Relaxed structures: Ta2Mo3

Films of Ta2Mo3 were cut with (001), (110) or (101) faces. Each has the bulk's composition, and bare surfaces. Indices refer to the conventional cell of the ordered crystal (P4/mmm). On the cubic axes of the simpler crystal in which Mo and Ta aren't told apart, (001) is of the type {100}, (110) is of the type {110} and (101) is of the type {510}. The in-plane lattice was held at the bulk's, and all atoms relaxed.

Ta2Mo3 (P4/mmm), relaxed in PBEsol:
{"group": "P4/mmm", "cell": {"a": 3.181, "c": 15.941}, "sites": [["Mo", "1a", 0, 0, 0], ["Mo", "1d", 0.5, 0.5, 0.5], ["Mo", "2h", 0.5, 0.5, 0.0964], ["Mo", "2h", 0.5, 0.5, 0.298], ["Ta", "2g", 0, 0, 0.1985], ["Ta", "2g", 0, 0, 0.3993]]}

The (001) surface of Ta2Mo3 (P4/mmm), 8.0 Å film, relaxed in r2SCAN:
5
Lattice="3.2011 0 0 0 3.2011 0 0 0 19.4393" pbc="T T F"
Mo 1.601 1.601 6.64
Ta 0 0 8.086
Mo 1.601 1.601 9.72
Ta 0 0 11.354
Mo 1.601 1.601 12.8

The (001) surface of Ta2Mo3 (P4/mmm), 8.0 Å film, relaxed in PBEsol:
5
Lattice="3.1807 0 0 0 3.1807 0 0 0 19.4393" pbc="T T F"
Mo 1.59 1.59 6.66
Ta 0 0 8.096
Mo 1.59 1.59 9.72
Ta 0 0 11.343
Mo 1.59 1.59 12.779

The (110) surface of Ta2Mo3 (P4/mmm), 9.0 Å film, relaxed in r2SCAN:
40
Lattice="16.0457 0 0 0 4.5271 0 0 0 19.7473" pbc="T T F"
Mo 4.788 0 6.483
Mo 8.023 0 6.476
Mo 11.258 0 6.483
Ta 3.192 2.264 6.549
Ta 6.41 2.264 6.545
Ta 9.635 2.264 6.545
Ta 12.854 2.264 6.549
Mo 1.548 0 6.576
Mo 14.498 0 6.576
Mo 0 2.264 6.646
Mo 0 0 8.747
Ta 3.2 0 8.731
Ta 6.413 0 8.722
Ta 9.633 0 8.722
Ta 12.846 0 8.731
Mo 1.558 2.264 8.748
Mo 4.792 2.264 8.73
Mo 8.023 2.264 8.73
Mo 11.253 2.264 8.73
Mo 14.488 2.264 8.748
Mo 1.558 0 11
Mo 4.792 0 11.017
Mo 8.023 0 11.018
Mo 11.253 0 11.017
Mo 14.488 0 11
Mo 0 2.264 11.001
Ta 3.2 2.264 11.017
Ta 6.413 2.264 11.026
Ta 9.633 2.264 11.026
Ta 12.846 2.264 11.017
Mo 0 0 13.101
Ta 3.192 0 13.198
Ta 6.41 0 13.203
Ta 9.635 0 13.203
Ta 12.854 0 13.198
Mo 1.548 2.264 13.171
Mo 14.498 2.264 13.171
Mo 4.788 2.264 13.264
Mo 8.023 2.264 13.272
Mo 11.258 2.264 13.264

The (110) surface of Ta2Mo3 (P4/mmm), 9.0 Å film, relaxed in PBEsol:
40
Lattice="15.9413 0 0 0 4.4982 0 0 0 19.7473" pbc="T T F"
Mo 4.76 0 6.516
Mo 7.971 0 6.507
Mo 11.181 0 6.516
Mo 1.54 0 6.604
Mo 14.401 0 6.604
Ta 3.17 2.249 6.564
Ta 6.37 2.249 6.554
Ta 9.571 2.249 6.554
Ta 12.771 2.249 6.564
Mo 0 2.249 6.674
Ta 3.179 0 8.739
Ta 6.372 0 8.729
Ta 9.569 0 8.729
Ta 12.762 0 8.739
Mo 4.762 2.249 8.737
Mo 7.971 2.249 8.736
Mo 11.179 2.249 8.737
Mo 0 0 8.758
Mo 1.553 2.249 8.758
Mo 14.389 2.249 8.758
Mo 1.553 0 10.989
Mo 4.762 0 11.01
Mo 7.971 0 11.011
Mo 11.179 0 11.01
Mo 14.389 0 10.989
Mo 0 2.249 10.989
Ta 3.179 2.249 11.008
Ta 6.372 2.249 11.018
Ta 9.569 2.249 11.018
Ta 12.762 2.249 11.008
Mo 0 0 13.073
Mo 1.54 2.249 13.143
Mo 14.401 2.249 13.143
Ta 3.17 0 13.184
Ta 6.37 0 13.193
Ta 9.571 0 13.193
Ta 12.771 0 13.184
Mo 4.76 2.249 13.232
Mo 7.971 2.249 13.24
Mo 11.181 2.249 13.232

The (101) surface of Ta2Mo3 (P4/mmm), 12.5 Å film, relaxed in r2SCAN:
40
Lattice="16.3619 0 0 0 3.2011 0 0 0 24.8757" pbc="T T F"
Ta 9.344 0 6.619
Mo 0.996 1.601 6.676
Ta 12.581 0 7.309
Mo 4.479 1.601 7.254
Mo 7.6 1.601 7.654
Mo 15.812 0 7.765
Ta 2.525 0 8.329
Mo 10.709 1.601 8.34
Ta 5.68 0 8.935
Mo 13.877 1.601 8.986
Ta 8.832 0 9.639
Mo 0.575 1.601 9.625
Mo 3.757 1.601 10.217
Ta 11.972 0 10.276
Mo 15.098 0 10.888
Mo 6.941 1.601 10.862
Ta 1.878 0 11.497
Mo 10.093 1.601 11.524
Ta 5.044 0 12.096
Mo 13.277 1.601 12.147
Mo 16.315 1.601 12.729
Ta 8.186 0 12.78
Ta 11.352 0 13.378
Mo 3.137 1.601 13.352
Mo 14.494 0 13.987
Mo 6.289 1.601 14.014
Ta 1.257 0 14.6
Mo 9.472 1.601 14.659
Ta 4.398 0 15.237
Mo 12.654 1.601 15.251
Ta 7.55 0 15.941
Mo 15.714 1.601 15.889
Ta 10.705 0 16.547
Mo 2.521 1.601 16.536
Mo 13.779 0 17.111
Mo 5.629 1.601 17.221
Ta 0.649 0 17.566
Mo 8.75 1.601 17.622
Mo 12.234 1.601 18.199
Ta 3.885 0 18.256

The (101) surface of Ta2Mo3 (P4/mmm), 12.5 Å film, relaxed in PBEsol:
40
Lattice="16.2555 0 0 0 3.1807 0 0 0 24.8757" pbc="T T F"
Ta 9.3 0 6.656
Mo 1.005 1.59 6.717
Ta 12.518 0 7.323
Mo 4.433 1.59 7.283
Mo 7.56 1.59 7.697
Mo 15.701 0 7.795
Ta 2.509 0 8.355
Mo 10.648 1.59 8.37
Ta 5.648 0 8.957
Mo 13.793 1.59 9.009
Mo 0.574 1.59 9.642
Ta 8.78 0 9.652
Mo 3.738 1.59 10.232
Ta 11.899 0 10.286
Mo 14.999 0 10.899
Mo 6.894 1.59 10.873
Ta 1.864 0 11.503
Mo 10.027 1.59 11.531
Ta 5.01 0 12.102
Mo 13.187 1.59 12.15
Mo 16.212 1.59 12.726
Ta 8.133 0 12.774
Mo 3.116 1.59 13.344
Ta 11.279 0 13.373
Mo 14.4 0 13.976
Mo 6.249 1.59 14.003
Ta 1.244 0 14.59
Mo 9.406 1.59 14.644
Ta 4.364 0 15.224
Mo 12.57 1.59 15.234
Ta 7.495 0 15.919
Mo 15.606 1.59 15.866
Ta 10.635 0 16.521
Mo 2.496 1.59 16.506
Mo 13.698 0 17.081
Mo 5.584 1.59 17.178
Ta 0.626 0 17.553
Mo 8.71 1.59 17.593
Ta 3.844 0 18.22
Mo 12.139 1.59 18.159
